Crystal record: Ga4AlBSb6 (P3m1)

This crystal was derived from Ga4AlBP6 (P3m1; itself made from GaP by substitution) by replacing P by Sb.

The geometry is from r2SCAN (our DFT code, 500 eV cutoff) under symmetry constraints. Values from PBEsol (our DFT code) follow a separate relaxation.

Computing times, on virtual CPUs of a shared AMD EPYC server
Method | k-points | One run
r2SCAN (our DFT code) | 7×7×1 | 36 s on 1 CPU
PBEsol (our DFT code) | 7×7×1 | 29 s on 1 CPU
r2SCAN+SOC (our DFT code) | 7×7×1 | 94 s on 2 CPUs
MGGAC (VASP) | 7×7×1 | not given
r2SCAN0 (VASP) | 4×4×1 | not given
HSE06 (VASP) | 4×4×1 | not given
One run is the wall time to compute the 12-atom cell from scratch, at fixed geometry with those k-points, plus any analysis of its bands, orbitals and charges, which differs between methods.

The hardness isn't simulated, but is estimated as 0.151 times the shear modulus, by Teter's empirical rule. In tests on known covalent crystals, that was typically within 20% of the measured hardness, and at times 50% off. It leaves out the hardening of real samples by alloying, dopants and other defects.

data_Ga4AlBSb6
_symmetry_space_group_name_H-M 'P3m1'
_symmetry_Int_Tables_number 156
_cell_length_a 4.248
_cell_length_b 4.248
_cell_length_c 20.856
_cell_angle_alpha 90
_cell_angle_beta 90
_cell_angle_gamma 120
loop_
_atom_site_label
_atom_site_fract_x
_atom_site_fract_y
_atom_site_fract_z
B1 0.6667 0.3333 0.3356
Al1 0.3333 0.6667 0.6615
Sb1 0 0 0.1321
Sb2 0.3333 0.6667 0.3034
Sb3 0.6667 0.3333 0.4451
Sb4 0 0 0.6161
Sb5 0.3333 0.6667 0.7895
Sb6 0.6667 0.3333 0.9609
Ga1 0 0 0.0054
Ga2 0.3333 0.6667 0.1766
Ga3 0 0 0.4894
Ga4 0.6667 0.3333 0.8343

At 0 K, r2SCAN finds no imaginary vibration at the zone centre.

Formation energy (eV/atom): r2SCAN gives −0.056, PBEsol gives 0.050
Volume per atom (Å³): r2SCAN gives 27.16, PBEsol gives 26.81
Bulk modulus (GPa): PBEsol gives 57
Vickers hardness estimate (GPa): PBEsol gives 4.9

It has no band gap in r2SCAN. Local-orbital optB88-vdW in the program CP2K has no result, as it failed a test of convergence.